Relaxed structures: HfIrCu

In HfIrCu, every Cu atom was replaced by Ni, Pd, Ag or Au. Each began in the structure of HfIrCu, and the atoms and the lattice relaxed within its symmetry.

HfIrCu (Cmcm), relaxed in PBEsol (our DFT code):
{"group": "Cmcm", "cell": {"a": 4.18, "b": 9.029, "c": 5.024}, "sites": [["Cu", "4a", 0, 0, 0], ["Hf", "4c", 0, 0.2875, 0.75], ["Ir", "4c", 0, 0.4017, 0.25]]}

HfIrCu (Cmcm), relaxed in rev-vdW-DF2 (VASP):
{"group": "Cmcm", "cell": {"a": 4.214, "b": 9.048, "c": 5.066}, "sites": [["Cu", "4a", 0, 0, 0], ["Hf", "4c", 0, 0.2883, 0.75], ["Ir", "4c", 0, 0.399, 0.25]]}

HfIrCu (Cmcm), relaxed in OFR2 (VASP):
{"group": "Cmcm", "cell": {"a": 4.183, "b": 9.024, "c": 5.026}, "sites": [["Cu", "4a", 0, 0, 0], ["Hf", "4c", 0, 0.288, 0.75], ["Ir", "4c", 0, 0.3998, 0.25]]}

HfIrCu (Cmcm), relaxed in r2SCAN+rVV10 (our DFT code):
{"group": "Cmcm", "cell": {"a": 4.181, "b": 9.049, "c": 5.042}, "sites": [["Cu", "4a", 0, 0, 0], ["Hf", "4c", 0, 0.2877, 0.75], ["Ir", "4c", 0, 0.401, 0.25]]}

HfIrCu (Cmcm), relaxed in HISS (our DFT code):
{"group": "Cmcm", "cell": {"a": 4.204, "b": 9.043, "c": 5.078}, "sites": [["Cu", "4a", 0, 0, 0], ["Hf", "4c", 0, 0.2873, 0.75], ["Ir", "4c", 0, 0.4008, 0.25]]}

HfIrCu (Cmcm), relaxed in HSE06 (our DFT code):
{"group": "Cmcm", "cell": {"a": 4.212, "b": 9.084, "c": 5.076}, "sites": [["Cu", "4a", 0, 0, 0], ["Hf", "4c", 0, 0.2877, 0.75], ["Ir", "4c", 0, 0.4, 0.25]]}

HfIrNi (Cmcm), relaxed in PBEsol (our DFT code):
{"group": "Cmcm", "cell": {"a": 4.167, "b": 8.921, "c": 4.959}, "sites": [["Hf", "4c", 0, 0.2838, 0.75], ["Ir", "4c", 0, 0.4095, 0.25], ["Ni", "4a", 0, 0, 0]]}

HfIrNi (Cmcm), relaxed in OFR2 (VASP):
{"group": "Cmcm", "cell": {"a": 4.165, "b": 8.898, "c": 4.971}, "sites": [["Hf", "4c", 0, 0.2853, 0.75], ["Ir", "4c", 0, 0.4071, 0.25], ["Ni", "4a", 0, 0, 0]]}

HfIrNi (Cmcm), relaxed in r2SCAN+rVV10 (our DFT code):
{"group": "Cmcm", "cell": {"a": 4.166, "b": 8.933, "c": 4.978}, "sites": [["Hf", "4c", 0, 0.2848, 0.75], ["Ir", "4c", 0, 0.4081, 0.25], ["Ni", "4a", 0, 0, 0]]}

HfIrNi (Cmcm), relaxed in HISS (our DFT code):
{"group": "Cmcm", "cell": {"a": 4.183, "b": 8.873, "c": 5.0}, "sites": [["Hf", "4c", 0, 0.2853, 0.75], ["Ir", "4c", 0, 0.4073, 0.25], ["Ni", "4a", 0, 0, 0]]}

HfIrNi (Cmcm), relaxed in HSE06 (our DFT code):
{"group": "Cmcm", "cell": {"a": 4.185, "b": 8.925, "c": 5.008}, "sites": [["Hf", "4c", 0, 0.2855, 0.75], ["Ir", "4c", 0, 0.407, 0.25], ["Ni", "4a", 0, 0, 0]]}

HfIrPd (Cmcm), unstable to distortion according to a learned potential, relaxed in PBEsol (our DFT code):
{"group": "Cmcm", "cell": {"a": 4.364, "b": 8.649, "c": 5.274}, "sites": [["Hf", "4c", 0, 0.2981, 0.75], ["Ir", "4c", 0, 0.3905, 0.25], ["Pd", "4a", 0, 0, 0]]}

HfIrPd (Cmcm), unstable to distortion according to a learned potential, relaxed in OFR2 (VASP):
{"group": "Cmcm", "cell": {"a": 4.374, "b": 8.616, "c": 5.276}, "sites": [["Hf", "4c", 0, 0.2986, 0.75], ["Ir", "4c", 0, 0.389, 0.25], ["Pd", "4a", 0, 0, 0]]}

HfIrPd (Cmcm), unstable to distortion according to a learned potential, relaxed in r2SCAN+rVV10 (our DFT code):
{"group": "Cmcm", "cell": {"a": 4.385, "b": 8.636, "c": 5.286}, "sites": [["Hf", "4c", 0, 0.2984, 0.75], ["Ir", "4c", 0, 0.3893, 0.25], ["Pd", "4a", 0, 0, 0]]}

HfIrPd (Cmcm), unstable to distortion according to a learned potential, relaxed in HISS (our DFT code):
{"group": "Cmcm", "cell": {"a": 4.405, "b": 8.609, "c": 5.294}, "sites": [["Hf", "4c", 0, 0.2984, 0.75], ["Ir", "4c", 0, 0.3895, 0.25], ["Pd", "4a", 0, 0, 0]]}

HfIrPd (Cmcm), unstable to distortion according to a learned potential, relaxed in HSE06 (our DFT code):
{"group": "Cmcm", "cell": {"a": 4.404, "b": 8.641, "c": 5.307}, "sites": [["Hf", "4c", 0, 0.2989, 0.75], ["Ir", "4c", 0, 0.389, 0.25], ["Pd", "4a", 0, 0, 0]]}

HfIrAg (Cmcm), relaxed in PBEsol (our DFT code):
{"group": "Cmcm", "cell": {"a": 4.456, "b": 8.798, "c": 5.284}, "sites": [["Ag", "4a", 0, 0, 0], ["Hf", "4c", 0, 0.3026, 0.75], ["Ir", "4c", 0, 0.3779, 0.25]]}

HfIrAg (Cmcm), relaxed in OFR2 (VASP):
{"group": "Cmcm", "cell": {"a": 4.458, "b": 8.801, "c": 5.279}, "sites": [["Ag", "4a", 0, 0, 0], ["Hf", "4c", 0, 0.3023, 0.75], ["Ir", "4c", 0, 0.3771, 0.25]]}

HfIrAg (Cmcm), relaxed in r2SCAN+rVV10 (our DFT code):
{"group": "Cmcm", "cell": {"a": 4.472, "b": 8.826, "c": 5.289}, "sites": [["Ag", "4a", 0, 0, 0], ["Hf", "4c", 0, 0.3021, 0.75], ["Ir", "4c", 0, 0.3774, 0.25]]}

HfIrAg (Cmcm), relaxed in HISS (our DFT code):
{"group": "Cmcm", "cell": {"a": 4.485, "b": 8.921, "c": 5.278}, "sites": [["Ag", "4a", 0, 0, 0], ["Hf", "4c", 0, 0.3001, 0.75], ["Ir", "4c", 0, 0.38, 0.25]]}

HfIrAg (Cmcm), relaxed in HSE06 (our DFT code):
{"group": "Cmcm", "cell": {"a": 4.487, "b": 8.932, "c": 5.294}, "sites": [["Ag", "4a", 0, 0, 0], ["Hf", "4c", 0, 0.3008, 0.75], ["Ir", "4c", 0, 0.379, 0.25]]}

HfIrAu (Cmcm), relaxed in PBEsol (our DFT code):
{"group": "Cmcm", "cell": {"a": 4.413, "b": 8.82, "c": 5.346}, "sites": [["Au", "4a", 0, 0, 0], ["Hf", "4c", 0, 0.3018, 0.75], ["Ir", "4c", 0, 0.3809, 0.25]]}

HfIrAu (Cmcm), relaxed in rev-vdW-DF2 (VASP):
{"group": "Cmcm", "cell": {"a": 4.46, "b": 8.78, "c": 5.398}, "sites": [["Au", "4a", 0, 0, 0], ["Hf", "4c", 0, 0.3044, 0.75], ["Ir", "4c", 0, 0.3761, 0.25]]}

HfIrAu (Cmcm), relaxed in OFR2 (VASP):
{"group": "Cmcm", "cell": {"a": 4.42, "b": 8.798, "c": 5.348}, "sites": [["Au", "4a", 0, 0, 0], ["Hf", "4c", 0, 0.302, 0.75], ["Ir", "4c", 0, 0.379, 0.25]]}

HfIrAu (Cmcm), relaxed in r2SCAN+rVV10 (our DFT code):
{"group": "Cmcm", "cell": {"a": 4.426, "b": 8.836, "c": 5.356}, "sites": [["Au", "4a", 0, 0, 0], ["Hf", "4c", 0, 0.3015, 0.75], ["Ir", "4c", 0, 0.3801, 0.25]]}

HfIrAu (Cmcm), relaxed in HISS (our DFT code):
{"group": "Cmcm", "cell": {"a": 4.433, "b": 8.911, "c": 5.335}, "sites": [["Au", "4a", 0, 0, 0], ["Hf", "4c", 0, 0.3001, 0.75], ["Ir", "4c", 0, 0.3832, 0.25]]}

HfIrAu (Cmcm), relaxed in HSE06 (our DFT code):
{"group": "Cmcm", "cell": {"a": 4.439, "b": 8.922, "c": 5.355}, "sites": [["Au", "4a", 0, 0, 0], ["Hf", "4c", 0, 0.3007, 0.75], ["Ir", "4c", 0, 0.3818, 0.25]]}

HfIrAg (Cmcm), held on the lattice of HfIrCu, relaxed in r2SCAN (our DFT code):
{"group": "Cmcm", "cell": {"a": 4.194, "b": 9.087, "c": 5.058}, "sites": [["Ag", "4a", 0, 0, 0], ["Hf", "4c", 0, 0.2984, 0.75], ["Ir", "4c", 0, 0.3808, 0.25]]}

HfIrAg (Cmcm), held on the lattice of HfIrCu, relaxed in PBEsol (our DFT code):
{"group": "Cmcm", "cell": {"a": 4.18, "b": 9.029, "c": 5.024}, "sites": [["Ag", "4a", 0, 0, 0], ["Hf", "4c", 0, 0.2984, 0.75], ["Ir", "4c", 0, 0.3823, 0.25]]}

HfIrAg (Cmcm), held on the lattice of HfIrCu, relaxed in OFR2 (VASP):
{"group": "Cmcm", "cell": {"a": 4.183, "b": 9.024, "c": 5.026}, "sites": [["Ag", "4a", 0, 0, 0], ["Hf", "4c", 0, 0.2986, 0.75], ["Ir", "4c", 0, 0.3808, 0.25]]}

HfIrAg (Cmcm), held on the lattice of HfIrCu, relaxed in r2SCAN+rVV10 (our DFT code):
{"group": "Cmcm", "cell": {"a": 4.18, "b": 9.05, "c": 5.042}, "sites": [["Ag", "4a", 0, 0, 0], ["Hf", "4c", 0, 0.2988, 0.75], ["Ir", "4c", 0, 0.3808, 0.25]]}

HfIrAg (Cmcm), held on the lattice of HfIrCu, relaxed in HISS (our DFT code):
{"group": "Cmcm", "cell": {"a": 4.205, "b": 9.043, "c": 5.078}, "sites": [["Ag", "4a", 0, 0, 0], ["Hf", "4c", 0, 0.2984, 0.75], ["Ir", "4c", 0, 0.3818, 0.25]]}

HfIrAg (Cmcm), held on the lattice of HfIrCu, relaxed in HSE06 (our DFT code):
{"group": "Cmcm", "cell": {"a": 4.212, "b": 9.084, "c": 5.076}, "sites": [["Ag", "4a", 0, 0, 0], ["Hf", "4c", 0, 0.2981, 0.75], ["Ir", "4c", 0, 0.3815, 0.25]]}
